Relaxed structures: Nb3Sn

In Nb3Sn, one Nb atom in 24 was replaced by Ca or Co. All runs used one cell of 32 atoms, in which the atoms and the lattice relaxed.

Ca substituting for Nb in Nb3Sn (Pm-3n), 1 in 24, relaxed in r2SCAN:
{"group": "I-4m2", "cell": {"a": 10.671, "c": 10.659}, "sites": [["Ca", "2a", 0, 0, 0], ["Nb", "2b", 0, 0, 0.5], ["Nb", "2c", 0, 0.5, 0.25], ["Nb", "2d", 0, 0.5, 0.75], ["Nb", "4e", 0, 0, 0.2671], ["Nb", "4f", 0, 0.5, 0.5015], ["Nb", "16j", 0.1258, 0.2555, 0.1319], ["Nb", "16j", 0.1269, 0.2503, 0.6238], ["Sn", "8i", 0, 0.2523, 0.3782], ["Sn", "8i", 0, 0.2537, 0.873]]}

Ca substituting for Nb in Nb3Sn (Pm-3n), 1 in 24, relaxed in PBEsol:
{"group": "I-4m2", "cell": {"a": 10.57, "c": 10.58}, "sites": [["Ca", "2a", 0, 0, 0], ["Nb", "2b", 0, 0, 0.5], ["Nb", "2c", 0, 0.5, 0.25], ["Nb", "2d", 0, 0.5, 0.75], ["Nb", "4e", 0, 0, 0.2663], ["Nb", "4f", 0, 0.5, 0.5019], ["Nb", "16j", 0.1253, 0.2549, 0.1313], ["Nb", "16j", 0.1268, 0.2507, 0.6239], ["Sn", "8i", 0, 0.2521, 0.3781], ["Sn", "8i", 0, 0.2532, 0.8727]]}

Ca substituting for Nb in Nb3Sn (Pm-3n), 1 in 24, relaxed in HSE06:
{"group": "I-4m2", "cell": {"a": 10.645, "c": 10.595}, "sites": [["Ca", "2a", 0, 0, 0], ["Nb", "2b", 0, 0, 0.5], ["Nb", "2c", 0, 0.5, 0.25], ["Nb", "2d", 0, 0.5, 0.75], ["Nb", "4e", 0, 0, 0.2684], ["Nb", "4f", 0, 0.5, 0.5009], ["Nb", "16j", 0.1268, 0.2498, 0.6235], ["Nb", "16j", 0.1268, 0.2561, 0.1325], ["Sn", "8i", 0, 0.2526, 0.378], ["Sn", "8i", 0, 0.2546, 0.8731]]}

Co substituting for Nb in Nb3Sn (Pm-3n), 1 in 24, relaxed in r2SCAN:
{"group": "I-4m2", "cell": {"a": 10.569, "c": 10.541}, "sites": [["Co", "2a", 0, 0, 0], ["Nb", "2b", 0, 0, 0.5], ["Nb", "2c", 0, 0.5, 0.25], ["Nb", "2d", 0, 0.5, 0.75], ["Nb", "4e", 0, 0, 0.2458], ["Nb", "4f", 0, 0.5, 0.5029], ["Nb", "16j", 0.1252, 0.2507, 0.1259], ["Nb", "16j", 0.1267, 0.2499, 0.6264], ["Sn", "8i", 0, 0.2465, 0.8767], ["Sn", "8i", 0, 0.2493, 0.3756]]}

Co substituting for Nb in Nb3Sn (Pm-3n), 1 in 24, relaxed in PBEsol:
{"group": "I-4m2", "cell": {"a": 10.476, "c": 10.464}, "sites": [["Co", "2a", 0, 0, 0], ["Nb", "2b", 0, 0, 0.5], ["Nb", "2c", 0, 0.5, 0.25], ["Nb", "2d", 0, 0.5, 0.75], ["Nb", "4e", 0, 0, 0.2466], ["Nb", "4f", 0, 0.5, 0.5032], ["Nb", "16j", 0.1247, 0.2505, 0.1258], ["Nb", "16j", 0.1263, 0.2501, 0.6264], ["Sn", "8i", 0, 0.2464, 0.8767], ["Sn", "8i", 0, 0.2495, 0.3758]]}

Co substituting for Nb in Nb3Sn (Pm-3n), 1 in 24, relaxed in HSE06:
{"group": "I-4m2", "cell": {"a": 10.541, "c": 10.468}, "sites": [["Co", "2a", 0, 0, 0], ["Nb", "2b", 0, 0, 0.5], ["Nb", "2c", 0, 0.5, 0.25], ["Nb", "2d", 0, 0.5, 0.75], ["Nb", "4e", 0, 0, 0.2449], ["Nb", "4f", 0, 0.5, 0.5033], ["Nb", "16j", 0.1262, 0.2513, 0.1261], ["Nb", "16j", 0.1277, 0.2497, 0.6262], ["Sn", "8i", 0, 0.2466, 0.8764], ["Sn", "8i", 0, 0.249, 0.3755]]}
